Computed properties of In3Al3As5Sb (Cm)

The starting structure is that of InAs (F-43m), with 1/2 of the In replaced by Al and 1/6 of the As replaced by Sb in one ordered arrangement.

VASP relaxed the cell in PBE, with PBE PAW potentials (Al, As, In_d, Sb), a 450 eV cutoff, Gaussian smearing of 0.02 eV. A copy was also relaxed with the machine-learned potential PET-MAD-S 1.6.

Computing times, on virtual CPUs of a shared server
Method | k-points | One run
PBE (VASP) | 6×6×2 | 3.1 min on 2 CPUs
mBJ (VASP) | 6×6×2 | 39 min on 2 CPUs
PET-MAD-S 1.6 | n/a | under 1 s on 1 CPU
One run is the wall time to compute the 12-atom cell from scratch, at fixed geometry with those k-points, plus any analysis of its bands, orbitals and charges, which differs between methods.

The crystal is monoclinic, Cm (No. 8), with a = 14.079 Å, b = 4.273 Å, c = 12.087 Å, β = 115.2°. Its sites are Al 2a (0.5001, 0, 0.8725), 2a (0.8303, 0, 0.0176), 2a (0.1674, 0, 0.7179); As 2a (0.9920, 0, 0.9806), 2a (0.3313, 0, 0.6841), 2a (0.0104, 0, 0.5195), 2a (0.6715, 0, 0.3367), 2a (0.6608, 0, 0.8285); In 2a (0.8358, 0, 0.5543), 2a (0.5067, 0, 0.3870), 2a (0.1573, 0, 0.2000); Sb 2a (0.3363, 0, 0.1514).

At 0 K, PET-MAD-S 1.6 finds no imaginary vibration in a supercell of 48 atoms.

Method | Formation energy (eV/atom) | Bulk modulus (GPa)
PBE | −0.305 | n/a
PET-MAD-S 1.6 | −0.433 | 59

The tight-binding model GFN1-xTB has no result, as it failed a test of convergence.